Relaxed structures: MgZn3O4

One point defect at a time was put into MgZn3O4: O vacancy (next to 1 Mg and 3 Zn); Mg vacancy; Zn vacancy (site 1 of 2). The perfect cell has 32 atoms. Its lattice was held, and the atoms relaxed.

A neutral O vacancy (next to 1 Mg and 3 Zn) in MgZn3O4 (Amm2), 32-atom cell, relaxed in PBEsol (VASP):
31
Lattice="-6.4712 0 0 3.2356 -6.4514 0 0 0 9.0787" pbc="T T T"
Mg 1.618 -6.443 0.037
Zn 1.618 -3.265 0.041
Mg -4.853 -0.005 0.017
O -6.463 0 1.143
O -3.244 0 1.143
O -3.215 -3.286 1.182
O -0.021 -3.286 1.182
Zn -3.241 -1.619 2.269
Zn 0.005 -1.619 2.269
Zn -3.09 -4.9 2.383
Zn -0.145 -4.9 2.383
O 1.618 -4.822 3.378
O -4.853 -1.586 3.409
O -1.618 -1.643 3.407
Zn -1.618 -6.265 4.338
Zn 1.618 -6.442 4.514
Mg -4.853 -3.207 4.527
Mg -1.618 -3.199 4.58
O -3.192 -6.436 5.612
O -0.043 -6.436 5.612
O -3.24 -3.224 5.651
O 0.004 -3.224 5.651
Zn -3.235 -4.836 6.799
Zn -0.001 -4.836 6.799
Zn -3.255 -1.598 6.793
Zn 0.02 -1.598 6.793
O -1.618 -4.855 7.941
O 1.618 -4.858 7.941
O -1.618 -1.593 7.937
O -4.853 -1.632 7.972
Zn -1.618 -3.229 9.069

A neutral Mg vacancy in MgZn3O4 (Amm2), 32-atom cell, spin-polarized, relaxed in PBEsol (VASP):
{"group": "Cmm2", "cell": {"a": 6.471, "b": 12.903, "c": 9.079}, "sites": [["Mg", "2a", 0, 0, 0.9921], ["Mg", "4e", 0, 0.2514, 0.5027], ["O", "4c", 0.25, 0.25, 0.1264], ["O", "4c", 0.25, 0.25, 0.6224], ["O", "4d", 0.2175, 0, 0.1385], ["O", "4d", 0.2485, 0, 0.624], ["O", "4e", 0, 0.126, 0.8724], ["O", "4e", 0, 0.1278, 0.3781], ["O", "4e", 0, 0.3657, 0.8648], ["O", "4e", 0, 0.3747, 0.3753], ["Zn", "2a", 0, 0, 0.4961], ["Zn", "2b", 0, 0.5, 0.4993], ["Zn", "4e", 0, 0.252, 0.9999], ["Zn", "8f", 0.2481, 0.3741, 0.7506], ["Zn", "8f", 0.2499, 0.3765, 0.25]]}

A neutral Zn vacancy (site 1 of 2) in MgZn3O4 (Amm2), 32-atom cell, spin-polarized, relaxed in PBEsol (VASP):
31
Lattice="-6.4712 0 0 3.2356 -6.4514 0 0 0 9.0787" pbc="T T T"
Mg -1.615 -6.441 0.018
Mg 1.615 -6.441 0.018
Zn -4.846 -3.22 0.001
Zn -1.625 -3.22 0.001
O -3.236 -3.054 1.026
O 0 -0.201 1.005
O 0 -6.437 1.119
O 0 -3.242 1.125
Zn 0 -4.857 2.26
Zn -3.236 -1.591 2.279
Zn 0 -1.582 2.277
O -4.853 -1.623 3.422
O -1.619 -1.623 3.422
O -1.449 -4.848 3.501
O 1.449 -4.848 3.501
Zn -1.619 -6.441 4.524
Zn 1.619 -6.441 4.524
Mg -1.613 -3.225 4.554
Mg 1.613 -3.225 4.554
O -3.236 -6.448 5.673
O -3.236 -3.241 5.658
O 0 -3.202 5.686
O -3.236 -0.03 5.697
Zn -3.236 -4.823 6.821
Zn 0 -4.819 6.793
Zn -3.236 -1.652 6.813
Zn 0 -1.616 6.824
O -1.611 -4.836 7.942
O 1.611 -4.836 7.942
O -4.848 -1.603 7.925
O -1.623 -1.603 7.925
